Relaxed structures: Sn3Ge5

One point defect at a time was put into Sn3Ge5: Ge vacancy (site 3 of 4); Cu interstitial. The perfect cell has 32 atoms. Its lattice was held, and the atoms relaxed.

Sn3Ge5 (Amm2), relaxed in PBE:
{"group": "Amm2", "cell": {"a": 4.323, "b": 8.613, "c": 12.278}, "sites": [["Ge", "2a", 0, 0, 0.9918], ["Ge", "2b", 0.5, 0, 0.3662], ["Ge", "2b", 0.5, 0, 0.8761], ["Ge", "4e", 0.5, 0.2499, 0.258], ["Sn", "2a", 0, 0, 0.4912], ["Sn", "4d", 0, 0.2416, 0.1294]]}

A neutral Ge vacancy (site 3 of 4) in Sn3Ge5 (Amm2), 32-atom cell, relaxed in PBE:
31
Lattice="-8.6467 0 0 4.3234 -8.6126 0 0 0 12.2781" pbc="T T T"
Ge -4.269 -8.575 0.172
Ge -0.054 -8.575 0.172
Sn -4.446 -4.275 0.23
Sn 0.122 -4.275 0.23
Ge -2.162 -0.017 1.504
Ge -2.162 -4.23 1.614
Ge -6.485 -0.024 1.711
Ge -6.485 -4.135 2.056
Ge 2.162 -6.499 2.99
Ge -2.162 -6.391 2.953
Ge -2.162 -2.129 3.029
Sn -4.695 -2.317 4.189
Sn 0.372 -2.317 4.189
Sn -4.313 -6.412 4.591
Sn -0.01 -6.412 4.591
Sn -4.386 -0.166 6.149
Sn 0.063 -0.166 6.149
Ge -4.354 -4.224 6.179
Ge 0.03 -4.224 6.179
Ge -2.162 -4.26 7.604
Ge 2.162 -4.309 7.641
Ge -2.162 -0.1 7.688
Ge -6.485 -0.007 7.802
Ge 2.162 -6.514 9.037
Ge -2.162 -6.406 9.109
Ge -6.485 -2.166 9.133
Ge -2.162 -2.178 9.142
Sn -4.355 -6.503 10.703
Sn 0.031 -6.503 10.703
Sn -4.334 -2.057 10.741
Sn 0.011 -2.057 10.741

A neutral Cu interstitial in Sn3Ge5 (Amm2), 32-atom cell, relaxed in PBE:
33
Lattice="-8.6467 0 0 4.3234 -8.6126 0 0 0 12.2781" pbc="T T T"
Ge 0.033 -8.55 0.102
Ge -4.291 -8.544 0.094
Sn -4.283 -4.229 0.086
Sn 0.04 -4.231 0.087
Ge -2.135 -8.555 1.492
Ge 2.195 -8.538 1.494
Ge -6.447 -4.224 1.611
Ge -2.124 -4.231 1.615
Ge -2.174 -6.394 2.915
Ge 2.156 -6.385 2.922
Ge -6.43 -2.079 2.941
Ge -2.034 -2.075 2.939
Sn -4.338 -6.328 4.486
Sn -0.021 -6.278 4.473
Sn -4.229 -2.162 4.46
Sn 0.094 -2.16 4.561
Sn -4.273 -8.526 6.229
Sn 0.078 -8.478 6.197
Ge -4.272 -4.286 6.223
Ge 0.011 -4.253 6.224
Cu -5.468 -2.172 6.89
Ge -2.13 -4.247 7.643
Ge 2.131 -4.323 7.672
Ge -2.128 -8.52 7.786
Ge 2.213 -8.547 7.762
Ge -2.072 -6.365 9.117
Ge 2.243 -6.443 9.144
Ge -2.175 -2.092 9.052
Ge -6.499 -2.09 9.173
Sn -4.233 -6.473 10.691
Sn 0.071 -6.475 10.7
Sn -4.294 -1.999 10.68
Sn -0.064 -1.999 10.678
